Relaxed structures: RbNaLi2S2

In RbNaLi2S2, every S atom was replaced by Se or Te. Each began in the structure of RbNaLi2S2, and the atoms and the lattice relaxed within its symmetry.

RbNaLi2S2 (P4mm), relaxed in PBEsol (GPAW):
{"group": "P4mm", "cell": {"a": 4.132, "c": 7.534}, "sites": [["Li", "2c", 0, 0.5, 0.638], ["Na", "1b", 0.5, 0.5, 0.3687], ["Rb", "1a", 0, 0, 0.9997], ["S", "1a", 0, 0, 0.4388], ["S", "1b", 0.5, 0.5, 0.8037]]}

RbNaLi2Se2 (P4mm), relaxed in PBEsol (GPAW):
{"group": "P4mm", "cell": {"a": 4.317, "c": 7.782}, "sites": [["Li", "2c", 0, 0.5, 0.638], ["Na", "1b", 0.5, 0.5, 0.3672], ["Rb", "1a", 0, 0, 0.9983], ["Se", "1a", 0, 0, 0.4353], ["Se", "1b", 0.5, 0.5, 0.8101]]}

RbNaLi2Te2 (P4mm), relaxed in PBEsol (GPAW):
{"group": "P4mm", "cell": {"a": 4.641, "c": 8.195}, "sites": [["Li", "2c", 0, 0.5, 0.6376], ["Na", "1b", 0.5, 0.5, 0.3668], ["Rb", "1a", 0, 0, 0.9944], ["Te", "1a", 0, 0, 0.4307], ["Te", "1b", 0.5, 0.5, 0.8197]]}

RbNaLi2Te2 (P4mm), relaxed in r2SCAN (VASP):
{"group": "P4mm", "cell": {"a": 4.675, "c": 8.387}, "sites": [["Li", "2c", 0, 0.5, 0.635], ["Na", "1b", 0.5, 0.5, 0.3788], ["Rb", "1a", 0, 0, 0.9957], ["Te", "1a", 0, 0, 0.4307], ["Te", "1b", 0.5, 0.5, 0.8115]]}

RbNaLi2Se2 (P4mm), held on the lattice of RbNaLi2S2, relaxed in PBEsol (GPAW):
{"group": "P4mm", "cell": {"a": 4.132, "c": 7.536}, "sites": [["Li", "2c", 0, 0.5, 0.6393], ["Na", "1b", 0.5, 0.5, 0.346], ["Rb", "1a", 0, 0, 0.0061], ["Se", "1a", 0, 0, 0.4335], ["Se", "1b", 0.5, 0.5, 0.8226]]}
